Relaxed structures: InGa3Sb4

In InGa3Sb4, a fraction x of the Sb atoms was replaced by As. Every composition used one cell of 8 atoms with 4 of these sites, and the atoms and the lattice relaxed.

InGa3Sb4 (Pm), relaxed in SG4 (VASP):
{"group": "Pm", "cell": {"a": 7.201, "b": 4.372, "c": 7.584, "beta": 90.01}, "sites": [["Ga", "1a", 0.501, 0, 0.1617], ["Ga", "1a", 0.9995, 0, 0.8326], ["Ga", "1b", 0.5002, 0.5, 0.6706], ["In", "1b", 0.9974, 0.5, 0.3356], ["Sb", "1a", 0.134, 0, 0.1528], ["Sb", "1a", 0.6296, 0, 0.8318], ["Sb", "1b", 0.1307, 0.5, 0.6804], ["Sb", "1b", 0.6081, 0.5, 0.3344]]}

InGa3Sb4 (Pm), relaxed in r2SCAN+SOC (our DFT code):
{"group": "Pm", "cell": {"a": 7.254, "b": 4.396, "c": 7.625, "beta": 90.0}, "sites": [["Ga", "1a", 0, 0, 0.8326], ["Ga", "1a", 0.5, 0, 0.1624], ["Ga", "1b", 0.5001, 0.5, 0.671], ["In", "1b", 0.9971, 0.5, 0.3346], ["Sb", "1a", 0.1339, 0, 0.1529], ["Sb", "1a", 0.6299, 0, 0.8325], ["Sb", "1b", 0.1308, 0.5, 0.6796], ["Sb", "1b", 0.6086, 0.5, 0.3345]]}

InGa3Sb3As (Pm), relaxed in r2SCAN (our DFT code):
{"group": "Pm", "cell": {"a": 7.112, "b": 4.323, "c": 7.47, "beta": 90.12}, "sites": [["As", "1a", 0.1317, 0, 0.1545], ["Ga", "1a", 0.0079, 0, 0.8472], ["Ga", "1a", 0.48, 0, 0.1616], ["Ga", "1b", 0.5056, 0.5, 0.6703], ["In", "1b", 0.0044, 0.5, 0.3205], ["Sb", "1a", 0.6321, 0, 0.837], ["Sb", "1b", 0.1323, 0.5, 0.6797], ["Sb", "1b", 0.6063, 0.5, 0.3292]]}

InGa3Sb3As (Pm), relaxed in PBEsol (our DFT code):
{"group": "Pm", "cell": {"a": 7.086, "b": 4.308, "c": 7.447, "beta": 90.1}, "sites": [["As", "1a", 0.1314, 0, 0.1551], ["Ga", "1a", 0.0077, 0, 0.8476], ["Ga", "1a", 0.4801, 0, 0.1612], ["Ga", "1b", 0.5057, 0.5, 0.6697], ["In", "1b", 0.0045, 0.5, 0.3211], ["Sb", "1a", 0.6322, 0, 0.8368], ["Sb", "1b", 0.1321, 0.5, 0.6797], ["Sb", "1b", 0.6067, 0.5, 0.3288]]}

InGa3Sb3As (Pm), relaxed in SG4 (VASP):
{"group": "Pm", "cell": {"a": 7.07, "b": 4.304, "c": 7.436, "beta": 90.1}, "sites": [["As", "1a", 0.1313, 0, 0.1553], ["Ga", "1a", 0.008, 0, 0.8478], ["Ga", "1a", 0.4799, 0, 0.161], ["Ga", "1b", 0.506, 0.5, 0.6696], ["In", "1b", 0.0045, 0.5, 0.3211], ["Sb", "1a", 0.6324, 0, 0.8367], ["Sb", "1b", 0.132, 0.5, 0.6799], ["Sb", "1b", 0.6063, 0.5, 0.3285]]}

InGa3Sb3As (Pm), relaxed in HSE06 (our DFT code):
{"group": "Pm", "cell": {"a": 7.114, "b": 4.326, "c": 7.483, "beta": 90.12}, "sites": [["As", "1a", 0.1312, 0, 0.1549], ["Ga", "1a", 0.0079, 0, 0.8468], ["Ga", "1a", 0.4804, 0, 0.162], ["Ga", "1b", 0.5057, 0.5, 0.6702], ["In", "1b", 0.0046, 0.5, 0.3206], ["Sb", "1a", 0.6317, 0, 0.8372], ["Sb", "1b", 0.1319, 0.5, 0.6789], ["Sb", "1b", 0.607, 0.5, 0.3294]]}

InGa3Sb2As2 (Pm), relaxed in r2SCAN (our DFT code):
{"group": "Pm", "cell": {"a": 7.0, "b": 4.223, "c": 7.351, "beta": 90.14}, "sites": [["As", "1b", 0.1324, 0.5, 0.3245], ["As", "1b", 0.6069, 0.5, 0.6608], ["Ga", "1a", 0.0127, 0, 0.1811], ["Ga", "1a", 0.511, 0, 0.8235], ["Ga", "1b", 0.4876, 0.5, 0.3422], ["In", "1b", 0.9838, 0.5, 0.6515], ["Sb", "1a", 0.1351, 0, 0.8454], ["Sb", "1a", 0.6309, 0, 0.171]]}

InGa3Sb2As2 (Pm), relaxed in PBEsol (our DFT code):
{"group": "Pm", "cell": {"a": 6.971, "b": 4.213, "c": 7.321, "beta": 90.14}, "sites": [["As", "1b", 0.132, 0.5, 0.3242], ["As", "1b", 0.607, 0.5, 0.6609], ["Ga", "1a", 0.0123, 0, 0.1816], ["Ga", "1a", 0.5118, 0, 0.8234], ["Ga", "1b", 0.4875, 0.5, 0.3419], ["In", "1b", 0.984, 0.5, 0.6516], ["Sb", "1a", 0.1352, 0, 0.8455], ["Sb", "1a", 0.6306, 0, 0.171]]}

InGa3Sb2As2 (Pm), relaxed in SG4 (VASP):
{"group": "Pm", "cell": {"a": 6.958, "b": 4.207, "c": 7.31, "beta": 90.16}, "sites": [["As", "1b", 0.132, 0.5, 0.324], ["As", "1b", 0.6065, 0.5, 0.6606], ["Ga", "1a", 0.0124, 0, 0.1822], ["Ga", "1a", 0.5124, 0, 0.8231], ["Ga", "1b", 0.4872, 0.5, 0.3417], ["In", "1b", 0.9837, 0.5, 0.6516], ["Sb", "1a", 0.1355, 0, 0.846], ["Sb", "1a", 0.6307, 0, 0.171]]}

InGa3Sb2As2 (Pm), relaxed in r2SCAN+SOC (our DFT code):
{"group": "Pm", "cell": {"a": 7.0, "b": 4.224, "c": 7.349, "beta": 90.14}, "sites": [["As", "1b", 0.1324, 0.5, 0.3245], ["As", "1b", 0.607, 0.5, 0.6609], ["Ga", "1a", 0.0127, 0, 0.1812], ["Ga", "1a", 0.5109, 0, 0.8234], ["Ga", "1b", 0.4876, 0.5, 0.3422], ["In", "1b", 0.9838, 0.5, 0.6516], ["Sb", "1a", 0.135, 0, 0.8453], ["Sb", "1a", 0.6309, 0, 0.171]]}

InGa3Sb2As2 (Pm), relaxed in HSE06 (our DFT code):
{"group": "Pm", "cell": {"a": 6.989, "b": 4.23, "c": 7.347, "beta": 90.17}, "sites": [["As", "1b", 0.1316, 0.5, 0.325], ["As", "1b", 0.6077, 0.5, 0.6611], ["Ga", "1a", 0.0132, 0, 0.1809], ["Ga", "1a", 0.5101, 0, 0.8233], ["Ga", "1b", 0.4881, 0.5, 0.3414], ["In", "1b", 0.9852, 0.5, 0.6531], ["Sb", "1a", 0.134, 0, 0.8445], ["Sb", "1a", 0.6305, 0, 0.1708]]}

InGa3SbAs3 (Pm), relaxed in r2SCAN (our DFT code):
{"group": "Pm", "cell": {"a": 6.857, "b": 4.152, "c": 7.193, "beta": 90.04}, "sites": [["As", "1a", 0.133, 0, 0.1569], ["As", "1b", 0.1333, 0.5, 0.6765], ["As", "1b", 0.6049, 0.5, 0.3335], ["Ga", "1a", 0.0201, 0, 0.8338], ["Ga", "1a", 0.4918, 0, 0.1752], ["Ga", "1b", 0.4923, 0.5, 0.657], ["In", "1b", 0.992, 0.5, 0.3341], ["Sb", "1a", 0.6331, 0, 0.833]]}

InGa3SbAs3 (Pm), relaxed in PBEsol (our DFT code):
{"group": "Pm", "cell": {"a": 6.84, "b": 4.141, "c": 7.178, "beta": 90.03}, "sites": [["As", "1a", 0.1329, 0, 0.1574], ["As", "1b", 0.1329, 0.5, 0.6764], ["As", "1b", 0.6053, 0.5, 0.3332], ["Ga", "1a", 0.0202, 0, 0.8339], ["Ga", "1a", 0.4921, 0, 0.1751], ["Ga", "1b", 0.4921, 0.5, 0.6565], ["In", "1b", 0.9919, 0.5, 0.3344], ["Sb", "1a", 0.6332, 0, 0.8331]]}

InGa3SbAs3 (Pm), relaxed in SG4 (VASP):
{"group": "Pm", "cell": {"a": 6.828, "b": 4.136, "c": 7.169, "beta": 90.03}, "sites": [["As", "1a", 0.1329, 0, 0.1574], ["As", "1b", 0.1328, 0.5, 0.6766], ["As", "1b", 0.6049, 0.5, 0.333], ["Ga", "1a", 0.0207, 0, 0.834], ["Ga", "1a", 0.4921, 0, 0.175], ["Ga", "1b", 0.4919, 0.5, 0.6564], ["In", "1b", 0.9915, 0.5, 0.3346], ["Sb", "1a", 0.6336, 0, 0.833]]}

InGa3SbAs3 (Pm), relaxed in HSE06 (our DFT code):
{"group": "Pm", "cell": {"a": 6.864, "b": 4.157, "c": 7.211, "beta": 90.03}, "sites": [["As", "1a", 0.1325, 0, 0.1573], ["As", "1b", 0.1327, 0.5, 0.6758], ["As", "1b", 0.6057, 0.5, 0.3335], ["Ga", "1a", 0.0199, 0, 0.8337], ["Ga", "1a", 0.4921, 0, 0.1753], ["Ga", "1b", 0.4925, 0.5, 0.6571], ["In", "1b", 0.9924, 0.5, 0.3339], ["Sb", "1a", 0.6326, 0, 0.8332]]}

InGa3As4 (Pm), relaxed in SG4 (VASP):
{"group": "Pm", "cell": {"a": 6.684, "b": 4.058, "c": 7.04, "beta": 90.01}, "sites": [["As", "1a", 0.1352, 0, 0.8493], ["As", "1a", 0.63, 0, 0.1681], ["As", "1b", 0.1311, 0.5, 0.3181], ["As", "1b", 0.6061, 0.5, 0.6652], ["Ga", "1a", 0.5006, 0, 0.8382], ["Ga", "1a", 0.9999, 0, 0.1674], ["Ga", "1b", 0.4998, 0.5, 0.3287], ["In", "1b", 0.9976, 0.5, 0.6649]]}

InGa3As4 (Pm), relaxed in r2SCAN+SOC (our DFT code):
{"group": "Pm", "cell": {"a": 6.713, "b": 4.069, "c": 7.063, "beta": 90.0}, "sites": [["As", "1a", 0.1351, 0, 0.8492], ["As", "1a", 0.6303, 0, 0.1676], ["As", "1b", 0.1311, 0.5, 0.3188], ["As", "1b", 0.6066, 0.5, 0.6653], ["Ga", "1a", 0.0004, 0, 0.1671], ["Ga", "1a", 0.4996, 0, 0.8379], ["Ga", "1b", 0.4996, 0.5, 0.3287], ["In", "1b", 0.9976, 0.5, 0.6655]]}
